Relaxed structures: Eu2PdPtGe6

In Eu2PdPtGe6, a fraction x of the Eu atoms was replaced by Ca. Every composition used one cell of 10 atoms with 2 of these sites, and the atoms and the lattice relaxed.

Eu2PdPtGe6 (Amm2), spin-polarized, relaxed in HSEsol:
{"group": "Amm2", "cell": {"a": 6.243, "b": 6.268, "c": 10.041}, "sites": [["Eu", "2a", 0, 0, 0.9976], ["Eu", "2b", 0.5, 0, 0.4965], ["Ge", "2a", 0, 0, 0.4026], ["Ge", "2b", 0.5, 0, 0.9035], ["Ge", "8f", 0.2495, 0.25, 0.2547], ["Pd", "2a", 0, 0, 0.645], ["Pt", "2b", 0.5, 0, 0.1457]]}

CaEuPdPtGe6 (Amm2), spin-polarized, relaxed in r2SCAN:
{"group": "Amm2", "cell": {"a": 6.281, "b": 6.321, "c": 10.061}, "sites": [["Ca", "2a", 0, 0, 0.0005], ["Eu", "2b", 0.5, 0, 0.4958], ["Ge", "2a", 0, 0, 0.4018], ["Ge", "2b", 0.5, 0, 0.9024], ["Ge", "8f", 0.249, 0.2496, 0.255], ["Pd", "2a", 0, 0, 0.6446], ["Pt", "2b", 0.5, 0, 0.1447]]}

CaEuPdPtGe6 (Amm2), spin-polarized, relaxed in HSE06:
{"group": "Amm2", "cell": {"a": 6.261, "b": 6.291, "c": 10.185}, "sites": [["Ca", "2a", 0, 0, 0.001], ["Eu", "2b", 0.5, 0, 0.4967], ["Ge", "2a", 0, 0, 0.4027], ["Ge", "2b", 0.5, 0, 0.9034], ["Ge", "8f", 0.2489, 0.2494, 0.2548], ["Pd", "2a", 0, 0, 0.6434], ["Pt", "2b", 0.5, 0, 0.1434]]}

CaEuPdPtGe6 (Amm2), spin-polarized, relaxed in HSEsol:
{"group": "Amm2", "cell": {"a": 6.202, "b": 6.233, "c": 10.076}, "sites": [["Ca", "2a", 0, 0, 0.0006], ["Eu", "2b", 0.5, 0, 0.4959], ["Ge", "2a", 0, 0, 0.4031], ["Ge", "2b", 0.5, 0, 0.9034], ["Ge", "8f", 0.2489, 0.2497, 0.2549], ["Pd", "2a", 0, 0, 0.6436], ["Pt", "2b", 0.5, 0, 0.1435]]}

Ca2PdPtGe6 (Amm2), relaxed in r2SCAN:
{"group": "Amm2", "cell": {"a": 6.24, "b": 6.276, "c": 10.127}, "sites": [["Ca", "2a", 0, 0, 0.0001], ["Ca", "2b", 0.5, 0, 0.498], ["Ge", "2a", 0, 0, 0.4025], ["Ge", "2b", 0.5, 0, 0.9032], ["Ge", "8f", 0.2493, 0.2497, 0.2551], ["Pd", "2a", 0, 0, 0.6424], ["Pt", "2b", 0.5, 0, 0.143]]}

Ca2PdPtGe6 (Amm2), relaxed in HSE06:
{"group": "Amm2", "cell": {"a": 6.211, "b": 6.217, "c": 10.27}, "sites": [["Ca", "2a", 0, 0, 0.0011], ["Ca", "2b", 0.5, 0, 0.4988], ["Ge", "2a", 0, 0, 0.4033], ["Ge", "2b", 0.5, 0, 0.904], ["Ge", "8f", 0.2493, 0.2497, 0.2553], ["Pd", "2a", 0, 0, 0.6404], ["Pt", "2b", 0.5, 0, 0.141]]}

Ca2PdPtGe6 (Amm2), relaxed in HSEsol:
{"group": "Amm2", "cell": {"a": 6.158, "b": 6.171, "c": 10.155}, "sites": [["Ca", "2a", 0, 0, 0.0005], ["Ca", "2b", 0.5, 0, 0.4981], ["Ge", "2a", 0, 0, 0.4035], ["Ge", "2b", 0.5, 0, 0.9039], ["Ge", "8f", 0.249, 0.2499, 0.2554], ["Pd", "2a", 0, 0, 0.6408], ["Pt", "2b", 0.5, 0, 0.1413]]}
